Trigonal LuCrO3 from first principles

LuCrO3 was derived from LaCrO3 (R-3c) by replacing La by Lu.

How was it computed?
Structure relaxed by PBE in the program VASP. Also run on that structure: the hybrid HSE06 (VASP) and all-electron PBE+U (FLEUR; U = 3 eV on Cr 3d (fully localised limit, J = 0)).

Computing times, on virtual CPUs of a shared server
Method | k-points | One run
PBE (VASP) | 6×6×6 | not given
PBE+U (FLEUR) | 6×6×6 | 8.1 min on 8 CPUs
r2SCAN (VASP) | 6×6×6 | not given
HSE06 (VASP) | 3×3×3 | not given
One run is the wall time to compute the 10-atom cell from scratch, at fixed geometry with those k-points, plus any analysis of its bands, orbitals and charges, which differs between methods.

A machine-learned potential finds that this structure, once disturbed, distorts and gains at least 105 meV per atom. The HSE06 k-mesh misses a band edge, which was reached by a step of 0.11 eV along the PBE bands. PBE (VASP): With the Lu_3 pseudopotential, Lu's bonds to O and F come out up to about 1% shorter than in all-electron runs with the same functional, and volumes up to 4% smaller. In PBE, the conduction edge lies off the points of symmetry and was only roughly located, which at times puts the electron mass 10% or more off. Bulk LuCrO3 was computed with one antiparallel order, which can lower its symmetry. At its relaxed geometry under PBE, the parallel order ends about 70 meV per magnetic atom higher, and no other order was tried.

Where are the atoms?
data_LuCrO3
_symmetry_space_group_name_H-M 'R-3c'
_symmetry_Int_Tables_number 167
_cell_length_a 5.425
_cell_length_b 5.425
_cell_length_c 12.652
_cell_angle_alpha 90
_cell_angle_beta 90
_cell_angle_gamma 120
loop_
_atom_site_label
_atom_site_fract_x
_atom_site_fract_y
_atom_site_fract_z
O1 0 0.3965 0.25
Cr1 0 0 0
Lu1 0 0 0.25

What does the calculation predict?
Property | Method and value
Band gap (eV) | PBE gives 1.62, HSE06 gives 4.56, PBE+U gives 3.02
Formation energy (eV/atom) | PBE gives −2.771
Volume per atom (Å³) | PBE gives 10.75
Harmonic-mean electron mass (m_e) | PBE gives 1.090

In PBE the gap is indirect; the valence edge is mainly Cr d and O p; the conduction edge is mainly Cr d.

What has been measured?
A sample of this composition has been made, with a cell that fits Pnma (Muñoz et al., 2024).

What is known of its stability?
At 0 K, PBE finds it unstable, with imaginary vibration at the zone centre (down to 128i cm⁻¹).